Relaxed structures: ZnZrO3

One point defect at a time was put into ZnZrO3: Zr-on-Zn antisite; Zr vacancy. The perfect cell has 40 atoms. Its lattice was held, and the atoms relaxed.

A neutral Zr-on-Zn antisite in ZnZrO3 (R3c), 40-atom cell, relaxed in PBEsol (VASP):
{"group": "R3", "cell": {"a": 10.586, "c": 14.357}, "sites": [["O", "9b", 0.01, 0.6759, 0.0775], ["O", "9b", 0.0121, 0.8334, 0.5799], ["O", "9b", 0.0191, 0.1804, 0.0811], ["O", "9b", 0.0211, 0.3416, 0.5819], ["O", "9b", 0.1528, 0.1507, 0.2469], ["O", "9b", 0.1621, 0.677, 0.5793], ["O", "9b", 0.1648, 0.0088, 0.7462], ["O", "9b", 0.1673, 0.4838, 0.0811], ["Zn", "3a", 0, 0, 0.3626], ["Zn", "9b", 0.0014, 0.4958, 0.8671], ["Zn", "9b", 0.1642, 0.3362, 0.6954], ["Zr", "3a", 0, 0, 0.146], ["Zr", "3a", 0, 0, 0.6496], ["Zr", "3a", 0, 0, 0.8432], ["Zr", "9b", 0.0099, 0.5089, 0.148], ["Zr", "9b", 0.1655, 0.8292, 0.9818]]}

A neutral Zr vacancy in ZnZrO3 (R3c), 40-atom cell, spin-polarized, relaxed in PBEsol (VASP):
{"group": "R3", "cell": {"a": 10.586, "c": 14.357}, "sites": [["O", "9b", 0.0025, 0.3237, 0.5767], ["O", "9b", 0.0029, 0.8314, 0.9004], ["O", "9b", 0.0253, 0.805, 0.5952], ["O", "9b", 0.0346, 0.6945, 0.0851], ["O", "9b", 0.1575, 0.1395, 0.2407], ["O", "9b", 0.163, 0.0101, 0.758], ["O", "9b", 0.1634, 0.4912, 0.0727], ["O", "9b", 0.1645, 0.4936, 0.7363], ["Zn", "3a", 0, 0, 0.3496], ["Zn", "3a", 0, 0, 0.8334], ["Zn", "9b", 0.0051, 0.514, 0.8746], ["Zn", "9b", 0.0254, 0.5254, 0.3753], ["Zr", "3a", 0, 0, 0.1366], ["Zr", "9b", 0.0076, 0.4961, 0.6461], ["Zr", "9b", 0.0116, 0.5033, 0.1501]]}
